Relaxed structures: Cs2NaYCl6

In Cs2NaYCl6, every Na atom was replaced by Li, Rb or Ag. Each began in the structure of Cs2NaYCl6, and the atoms and the lattice relaxed within its symmetry.

Cs2NaYCl6 (Fm-3m), relaxed in WC (SIESTA):
{"group": "Fm-3m", "cell": {"a": 10.573}, "sites": [["Cl", "24e", 0, 0, 0.2452], ["Cs", "8c", 0.25, 0.25, 0.25], ["Na", "4b", 0, 0, 0.5], ["Y", "4a", 0, 0, 0]]}

Cs2LiYCl6 (Fm-3m), relaxed in WC (SIESTA):
{"group": "Fm-3m", "cell": {"a": 10.28}, "sites": [["Cl", "24e", 0, 0, 0.2529], ["Cs", "8c", 0.25, 0.25, 0.25], ["Li", "4b", 0, 0, 0.5], ["Y", "4a", 0, 0, 0]]}

Cs2RbYCl6 (Fm-3m), unstable to distortion according to a learned potential, relaxed in PBE (VASP):
{"group": "Fm-3m", "cell": {"a": 11.559}, "sites": [["Cl", "24e", 0, 0, 0.2282], ["Cs", "8c", 0.25, 0.25, 0.25], ["Rb", "4b", 0, 0, 0.5], ["Y", "4a", 0, 0, 0]]}

Cs2RbYCl6 (Fm-3m), unstable to distortion according to a learned potential, relaxed in WC (SIESTA):
{"group": "Fm-3m", "cell": {"a": 11.206}, "sites": [["Cl", "24e", 0, 0, 0.2312], ["Cs", "8c", 0.25, 0.25, 0.25], ["Rb", "4b", 0, 0, 0.5], ["Y", "4a", 0, 0, 0]]}

Cs2AgYCl6 (Fm-3m), relaxed in PBE (VASP):
{"group": "Fm-3m", "cell": {"a": 10.84}, "sites": [["Ag", "4b", 0, 0, 0.5], ["Cl", "24e", 0, 0, 0.2437], ["Cs", "8c", 0.25, 0.25, 0.25], ["Y", "4a", 0, 0, 0]]}

Cs2AgYCl6 (Fm-3m), relaxed in WC (SIESTA):
{"group": "Fm-3m", "cell": {"a": 10.504}, "sites": [["Ag", "4b", 0, 0, 0.5], ["Cl", "24e", 0, 0, 0.2468], ["Cs", "8c", 0.25, 0.25, 0.25], ["Y", "4a", 0, 0, 0]]}
